Crystal record: SbAs3Te6 (P21/m)

The starting structure is a calculated one from the Alexandria database (agm006039455).

Method
r2SCAN: meta-GGA DFT (VASP), gave the structure
HSE06: hybrid DFT (PySCF), at the r2SCAN geometry
PBEsol: plane-wave DFT (GPAW), relaxed for itself

Computing times, on virtual CPUs of a shared Intel Xeon server
Method | k-points | One run
r2SCAN (VASP) | 2×5×2 | not given
r2SCAN (GPAW) | 2×5×2 | 35 min on 8 CPUs
PBEsol (GPAW) | 2×5×2 | 5.2 min on 6 CPUs
GLLB-SC (GPAW) | 2×5×2 | 5.4 min on 2 CPUs
HSE06 (PySCF) | 1×3×1 | not given
HSEsol (VASP) | 1×3×1 | not given
One run is the wall time to compute the 20-atom cell from scratch, at fixed geometry with those k-points, plus any analysis of its bands, orbitals and charges, which differs between methods.

The HSE06 k-mesh misses a band edge, which was reached by a step of 0.44 eV along the r2SCAN bands. Spin-orbit coupling is left out of the properties listed below, though the crystal holds Sb and Te.

Properties
Property | r2SCAN | HSE06 | PBEsol
Band gap (eV) | 0.46 | 0.71 | 0.25
Formation energy (eV/atom) | −0.011 | n/a | −0.004
Volume per atom (Å³) | 32.71 | n/a | 29.57
Harmonic-mean electron mass (m_e) | 0.224 | n/a | n/a

In r2SCAN the gap is indirect; the valence edge is mainly Te p; the conduction edge is mainly As p and Te p.

Stability
At 0 K, the machine-learned potential PET-MAD-S 1.6 finds it unstable, with imaginary vibration in a supercell of 80 atoms (down to 25i cm⁻¹).

Structure
The crystal is monoclinic (P21/m). Its primitive cell in POSCAR format:
SbAs3Te6
1.0
12.138 0 -0.0617
0 4.1042 0
-3.6764 0 13.1493
As Sb Te
6 2 12
Direct
0.3652 0.75 0.9454
0.6348 0.25 0.0546
0.5803 0.75 0.6273
0.4197 0.25 0.3727
0.9111 0.75 0.1579
0.0889 0.25 0.8421
0.1607 0.75 0.4604
0.8393 0.25 0.5396
0.0011 0.75 0.6369
0.9989 0.25 0.3631
0.1334 0.75 0.9782
0.8666 0.25 0.0218
0.2596 0.75 0.2898
0.7404 0.25 0.7102
0.5753 0.75 0.9032
0.4247 0.25 0.0968
0.6154 0.75 0.4467
0.3846 0.25 0.5533
0.7196 0.75 0.2106
0.2804 0.25 0.7894